Relaxed structures: CoMgCr4O8

In CoMgCr4O8, every Cr atom was replaced by Al, Ti or V. Each began in the structure of CoMgCr4O8, and the atoms and the lattice relaxed within its symmetry.

CoMgCr4O8 (F-43m), spin-polarized, not the ground state, relaxed in PBEsol (VASP):
{"group": "F-43m", "cell": {"a": 8.311}, "sites": [["Co", "4d", 0.25, 0.25, 0.75], ["Cr", "16e", 0.1255, 0.1255, 0.1255], ["Mg", "4b", 0, 0, 0.5], ["O", "16e", 0.1141, 0.1141, 0.8859], ["O", "16e", 0.137, 0.137, 0.363]]}
